Relaxed structures: AgI

In AgI, every I atom was replaced by Cl or Br. Each began in the structure of AgI, and the atoms and the lattice relaxed within its symmetry.

AgI (P63mc), relaxed in r2SCAN (GPAW):
{"group": "P6_3mc", "cell": {"a": 4.665, "c": 7.619}, "sites": [["Ag", "2b", "1/3", "2/3", 0.0024], ["I", "2b", "1/3", "2/3", 0.3775]]}

AgI (P63mc), relaxed in optB88-vdW (CP2K):
{"group": "P6_3mc", "cell": {"a": 4.705, "c": 7.72}, "sites": [["Ag", "2b", "1/3", "2/3", 0.0031], ["I", "2b", "1/3", "2/3", 0.3768]]}

AgCl (P63mc), relaxed in optB88-vdW (CP2K):
{"group": "P6_3mc", "cell": {"a": 4.343, "c": 6.691}, "sites": [["Ag", "2b", "1/3", "2/3", 0.9918], ["Cl", "2b", "1/3", "2/3", 0.3881]]}

AgBr (P63mc), relaxed in PBEsol (VASP):
{"group": "P6_3mc", "cell": {"a": 4.356, "c": 7.032}, "sites": [["Ag", "2b", "1/3", "2/3", 0.0004], ["Br", "2b", "1/3", "2/3", 0.3795]]}

AgBr (P63mc), relaxed in PBE (GPAW):
{"group": "P6_3mc", "cell": {"a": 4.476, "c": 7.262}, "sites": [["Ag", "2b", "1/3", "2/3", 0.0012], ["Br", "2b", "1/3", "2/3", 0.3787]]}

AgBr (P63mc), relaxed in optB88-vdW (CP2K):
{"group": "P6_3mc", "cell": {"a": 4.469, "c": 7.239}, "sites": [["Ag", "2b", "1/3", "2/3", 0.0011], ["Br", "2b", "1/3", "2/3", 0.3788]]}
